Relaxed structures: W2Mo2Se5Te3

In W2Mo2Se5Te3, one Se atom in 15 (site 4 of 5) was replaced by P, S or Cl. All runs used one cell of 36 atoms, in which the atoms and the lattice relaxed.

P substituting for Se (site 4 of 5) in W2Mo2Se5Te3 (P3m1), 1 in 15, relaxed in rev-vdW-DF2 (VASP):
{"group": "P31m", "cell": {"a": 5.876, "c": 26.523}, "sites": [["Mo", "1a", 0, 0, 0.6244], ["Mo", "2b", "1/3", "2/3", 0.6248], ["Mo", "3c", 0, 0.6667, 0.3691], ["P", "1a", 0, 0, 0.8153], ["Se", "1a", 0, 0, 0.3078], ["Se", "1a", 0, 0, 0.9361], ["Se", "2b", "1/3", "2/3", 0.3078], ["Se", "2b", "1/3", "2/3", 0.8109], ["Se", "2b", "1/3", "2/3", 0.9339], ["Se", "3c", 0, 0.6661, 0.5631], ["Se", "3c", 0, 0.6667, 0.1919], ["Te", "1a", 0, 0, 0.4403], ["Te", "2b", "1/3", "2/3", 0.4402], ["Te", "3c", 0, 0.6665, 0.0587], ["Te", "3c", 0, 0.6685, 0.6956], ["W", "1a", 0, 0, 0.1301], ["W", "2b", "1/3", "2/3", 0.1301], ["W", "3c", 0, 0.6739, 0.8718]]}

S substituting for Se (site 4 of 5) in W2Mo2Se5Te3 (P3m1), 1 in 15, relaxed in rev-vdW-DF2 (VASP) (doubtful):
{"group": "P31m", "cell": {"a": 5.857, "c": 26.858}, "sites": [["Mo", "1a", 0, 0, 0.622], ["Mo", "2b", "1/3", "2/3", 0.6222], ["Mo", "3c", 0, 0.6667, 0.369], ["S", "1a", 0, 0, 0.8189], ["Se", "1a", 0, 0, 0.3081], ["Se", "1a", 0, 0, 0.9381], ["Se", "2b", "1/3", "2/3", 0.3081], ["Se", "2b", "1/3", "2/3", 0.8132], ["Se", "2b", "1/3", "2/3", 0.9361], ["Se", "3c", 0, 0.6664, 0.5612], ["Se", "3c", 0, 0.6667, 0.1915], ["Te", "1a", 0, 0, 0.4393], ["Te", "2b", "1/3", "2/3", 0.4393], ["Te", "3c", 0, 0.6665, 0.0596], ["Te", "3c", 0, 0.6674, 0.6924], ["W", "1a", 0, 0, 0.1301], ["W", "2b", "1/3", "2/3", 0.1301], ["W", "3c", 0, 0.6727, 0.8748]]}

Cl substituting for Se (site 4 of 5) in W2Mo2Se5Te3 (P3m1), 1 in 15, spin-polarized, relaxed in rev-vdW-DF2 (VASP):
{"group": "P31m", "cell": {"a": 5.864, "c": 26.841}, "sites": [["Cl", "1a", 0, 0, 0.8183], ["Mo", "1a", 0, 0, 0.6218], ["Mo", "2b", "1/3", "2/3", 0.6222], ["Mo", "3c", 0, 0.6667, 0.3689], ["Se", "1a", 0, 0, 0.308], ["Se", "1a", 0, 0, 0.935], ["Se", "2b", "1/3", "2/3", 0.308], ["Se", "2b", "1/3", "2/3", 0.8123], ["Se", "2b", "1/3", "2/3", 0.9385], ["Se", "3c", 0, 0.6662, 0.5611], ["Se", "3c", 0, 0.6665, 0.1915], ["Te", "1a", 0, 0, 0.4392], ["Te", "2b", "1/3", "2/3", 0.4392], ["Te", "3c", 0, 0.667, 0.0596], ["Te", "3c", 0, 0.6675, 0.6924], ["W", "1a", 0, 0, 0.1302], ["W", "2b", "1/3", "2/3", 0.1301], ["W", "3c", 0, 0.6521, 0.8756]]}
